Relaxed structures: TaMnIr2

In TaMnIr2, one Ir atom in 16 was replaced by Fe, Pt or Au. All runs used one cell of 32 atoms, in which the atoms and the lattice relaxed.

TaMnIr2 (P4/mmm), spin-polarized, relaxed in r2SCAN:
{"group": "P4/mmm", "cell": {"a": 4.054, "c": 3.629}, "sites": [["Ir", "2e", 0, 0.5, 0.5], ["Mn", "1c", 0.5, 0.5, 0], ["Ta", "1a", 0, 0, 0]]}

Fe substituting for Ir in TaMnIr2 (P4/mmm), 1 in 16, spin-polarized, relaxed in r2SCAN:
{"group": "Immm", "cell": {"a": 8.093, "b": 8.103, "c": 14.503}, "sites": [["Fe", "2d", 0, 0.5, 0], ["Ir", "2a", 0, 0, 0], ["Ir", "2b", 0, 0.5, 0.5], ["Ir", "2c", 0, 0, 0.5], ["Ir", "4i", 0, 0, 0.2491], ["Ir", "4j", 0, 0.5, 0.2455], ["Ir", "8k", 0.25, 0.25, 0.25], ["Ir", "8n", 0.2479, 0.2507, 0], ["Mn", "8m", 0.2482, 0.5, 0.3741], ["Mn", "8m", 0.2491, 0, 0.3755], ["Ta", "8l", 0, 0.2481, 0.1242], ["Ta", "8l", 0, 0.2514, 0.3743]]}

Fe substituting for Ir in TaMnIr2 (P4/mmm), 1 in 16, spin-polarized, relaxed in PBEsol (doubtful):
{"group": "Immm", "cell": {"a": 7.705, "b": 7.726, "c": 15.065}, "sites": [["Fe", "2a", 0, 0, 0], ["Ir", "2b", 0, 0.5, 0.5], ["Ir", "2c", 0, 0, 0.5], ["Ir", "2d", 0, 0.5, 0], ["Ir", "4i", 0, 0, 0.2504], ["Ir", "4j", 0, 0.5, 0.2521], ["Ir", "8k", 0.25, 0.25, 0.25], ["Ir", "8n", 0.2459, 0.2465, 0], ["Mn", "8l", 0, 0.2494, 0.1251], ["Mn", "8l", 0, 0.2502, 0.3753], ["Ta", "8m", 0.2437, 0, 0.1235], ["Ta", "8m", 0.2472, 0.5, 0.1252]]}

Pt substituting for Ir in TaMnIr2 (P4/mmm), 1 in 16, spin-polarized, relaxed in r2SCAN:
{"group": "Immm", "cell": {"a": 8.073, "b": 8.101, "c": 14.606}, "sites": [["Ir", "2b", 0, 0.5, 0.5], ["Ir", "2c", 0, 0, 0.5], ["Ir", "2d", 0, 0.5, 0], ["Ir", "4i", 0, 0, 0.2491], ["Ir", "4j", 0, 0.5, 0.2505], ["Ir", "8k", 0.25, 0.25, 0.25], ["Ir", "8n", 0.2487, 0.2499, 0], ["Mn", "8m", 0.2493, 0, 0.3748], ["Mn", "8m", 0.2498, 0.5, 0.3746], ["Pt", "2a", 0, 0, 0], ["Ta", "8l", 0, 0.2492, 0.3752], ["Ta", "8l", 0, 0.2538, 0.1266]]}

Pt substituting for Ir in TaMnIr2 (P4/mmm), 1 in 16, spin-polarized, relaxed in PBEsol (doubtful: it relaxed to a cell whose proportions differ from the given one's by over 8%):
{"group": "Immm", "cell": {"a": 7.725, "b": 7.748, "c": 15.105}, "sites": [["Ir", "2b", 0, 0.5, 0.5], ["Ir", "2c", 0, 0, 0.5], ["Ir", "2d", 0, 0.5, 0], ["Ir", "4i", 0, 0, 0.2489], ["Ir", "4j", 0, 0.5, 0.2511], ["Ir", "8k", 0.25, 0.25, 0.25], ["Ir", "8n", 0.2499, 0.2502, 0], ["Mn", "8m", 0.249, 0.5, 0.3748], ["Mn", "8m", 0.25, 0, 0.3746], ["Pt", "2a", 0, 0, 0], ["Ta", "8l", 0, 0.2471, 0.3751], ["Ta", "8l", 0, 0.2549, 0.1259]]}

Au substituting for Ir in TaMnIr2 (P4/mmm), 1 in 16, spin-polarized, relaxed in r2SCAN:
{"group": "Immm", "cell": {"a": 8.045, "b": 8.102, "c": 14.692}, "sites": [["Au", "2d", 0, 0.5, 0], ["Ir", "2a", 0, 0, 0], ["Ir", "2b", 0, 0.5, 0.5], ["Ir", "2c", 0, 0, 0.5], ["Ir", "4i", 0, 0, 0.2513], ["Ir", "4j", 0, 0.5, 0.2474], ["Ir", "8k", 0.25, 0.25, 0.25], ["Ir", "8n", 0.2486, 0.2492, 0], ["Mn", "8m", 0.2483, 0.5, 0.3742], ["Mn", "8m", 0.2487, 0, 0.3741], ["Ta", "8l", 0, 0.2417, 0.1279], ["Ta", "8l", 0, 0.2523, 0.3753]]}

Au substituting for Ir in TaMnIr2 (P4/mmm), 1 in 16, spin-polarized, relaxed in PBEsol:
{"group": "Immm", "cell": {"a": 7.717, "b": 7.763, "c": 15.149}, "sites": [["Au", "2d", 0, 0.5, 0], ["Ir", "2a", 0, 0, 0], ["Ir", "2b", 0, 0.5, 0.5], ["Ir", "2c", 0, 0, 0.5], ["Ir", "4i", 0, 0, 0.2518], ["Ir", "4j", 0, 0.5, 0.2474], ["Ir", "8k", 0.25, 0.25, 0.25], ["Ir", "8n", 0.2496, 0.2511, 0.5], ["Mn", "8m", 0.2466, 0, 0.3742], ["Mn", "8m", 0.2492, 0.5, 0.3741], ["Ta", "8l", 0, 0.2398, 0.1269], ["Ta", "8l", 0, 0.2557, 0.375]]}
